Crystal record: NbWRhCu (Pmm2)

This crystal was modelled from NbWIrCu (Pmm2; itself made from WIr by substitution) by replacing Ir by Rh.

We optimised the atoms and lattice with plane-wave r2SCAN in our DFT code, keeping the symmetry. For comparison we relaxed it with PBEsol (our DFT code).

Computing times, on virtual CPUs of a shared AMD EPYC server
Method | k-points | One run
r2SCAN (our DFT code) | 14×9×8 | 68 s on 1 CPU
r2SCAN (VASP) | 14×9×8 | not given
PBEsol (our DFT code) | 14×9×8 | 58 s on 1 CPU
r2SCAN+SOC (our DFT code) | 14×9×8 | 3.2 min on 1 CPU
HSE06 (our DFT code) | 11×7×7 | 46 s on 4 CPUs
HISS (our DFT code) | 11×7×7 | 51 s on 4 CPUs
One run is the wall time to compute the 4-atom cell from scratch, at fixed geometry with those k-points, plus any analysis of its bands, orbitals and charges, which differs between methods.

The plasma energy is the unscreened one, from the bands' slopes on the Fermi surface, which was sampled on a fine grid of its own, and not on the k-mesh. It is not the plasmon's energy, which is shifted by transitions between bands. Among metals that have been measured, Drude fits to optical data mostly come within 10% of such values for simple and noble metals. They are up to about 40% lower for transition metals and their compounds, and lower still for strongly correlated ones. The mean over directions is a root mean square. Spin-orbit coupling can matter with W: in tests on metals with 5d elements, it lowered the plasma energy by 5% typically and 17% at most. The product ρλ of resistivity and mean free path follows from the Fermi surface alone, which was sampled on a fine grid of its own, and not on the k-mesh. It assumes one mean free path λ for all electrons, and gives neither ρ nor λ by itself. The smaller it is, the less resistivity a thin film's or wire's surfaces add. As a guide to real films it is rough: among metals that have been measured, fits to resistivity against thickness match it for some, and are larger for most, at times tenfold. The mean over directions is a harmonic one. Spin-orbit coupling can matter with W: in tests on W and Pt, it raised ρλ by 10 to 25%.

The crystal is orthorhombic (Pmm2). Its primitive cell in JSON:
{"lattice_angstrom": [[2.7328, 0.0, 0.0], [0.0, 4.448, 0.0], [0.0, 0.0, 4.8251]], "species": ["Cu", "Nb", "W", "Rh"], "fractional": [[0.5, 0.5, 0.3352], [0.0, 0.0, 0.1771], [0.0, 0.5, 0.8273], [0.5, 0.0, 0.6604]]}

Method | Formation energy (eV/atom) | Volume per atom (Å³) | Drude plasma energy (mean over directions), in eV | Resistivity times mean free path, ρλ (mean over directions), in 10⁻¹⁶ Ω m²
r2SCAN | −0.029 | 14.66 | 5.20 | 9.7
PBEsol | −0.047 | 14.43 | 5.14 | 9.6

It has no band gap in r2SCAN. It has none in HSE06 or HISS either.

At 0 K, PBEsol finds it unstable against strain.